Relaxed structures: Ta2Ru5Co

In Ta2Ru5Co, a fraction x of the Ta atoms was replaced by Mo. Every composition used one cell of 16 atoms with 4 of these sites, and the atoms and the lattice relaxed.

Ta3MoRu10Co2 (I4/mmm), relaxed in PBEsol (VASP):
{"group": "I4/mmm", "cell": {"a": 5.393, "c": 15.15}, "sites": [["Co", "4d", 0, 0.5, 0.25], ["Mo", "2b", 0, 0, 0.5], ["Ru", "4c", 0, 0.5, 0], ["Ru", "16m", 0.2467, 0.2467, 0.3734], ["Ta", "2a", 0, 0, 0], ["Ta", "4e", 0, 0, 0.2492]]}

TaMoRu5Co (I4mm), relaxed in PBEsol (VASP):
{"group": "I4mm", "cell": {"a": 5.377, "c": 15.103}, "sites": [["Co", "4b", 0, 0.5, 0.0001], ["Mo", "2a", 0, 0, 0.2506], ["Mo", "2a", 0, 0, 0.5006], ["Ru", "4b", 0, 0.5, 0.25], ["Ru", "8c", 0.2441, 0.2441, 0.378], ["Ru", "8c", 0.2499, 0.2499, 0.1219], ["Ta", "2a", 0, 0, 0.7499], ["Ta", "2a", 0, 0, 0.9994]]}

TaMo3Ru10Co2 (I4/mmm), relaxed in PBEsol (VASP):
{"group": "I4/mmm", "cell": {"a": 5.364, "c": 15.032}, "sites": [["Co", "4d", 0, 0.5, 0.25], ["Mo", "2b", 0, 0, 0.5], ["Mo", "4e", 0, 0, 0.2495], ["Ru", "4c", 0, 0.5, 0], ["Ru", "16m", 0.2469, 0.2469, 0.3705], ["Ta", "2a", 0, 0, 0]]}

Mo2Ru5Co (P4/mmm), relaxed in r2SCAN (VASP):
{"group": "P4/mmm", "cell": {"a": 3.801, "c": 7.545}, "sites": [["Co", "1a", 0, 0, 0], ["Mo", "1c", 0.5, 0.5, 0], ["Mo", "1d", 0.5, 0.5, 0.5], ["Ru", "1b", 0, 0, 0.5], ["Ru", "4i", 0, 0.5, 0.2431]]}

Mo2Ru5Co (P4/mmm), relaxed in PBEsol (VASP):
{"group": "P4/mmm", "cell": {"a": 3.779, "c": 7.502}, "sites": [["Co", "1a", 0, 0, 0], ["Mo", "1c", 0.5, 0.5, 0], ["Mo", "1d", 0.5, 0.5, 0.5], ["Ru", "1b", 0, 0, 0.5], ["Ru", "4i", 0, 0.5, 0.2435]]}
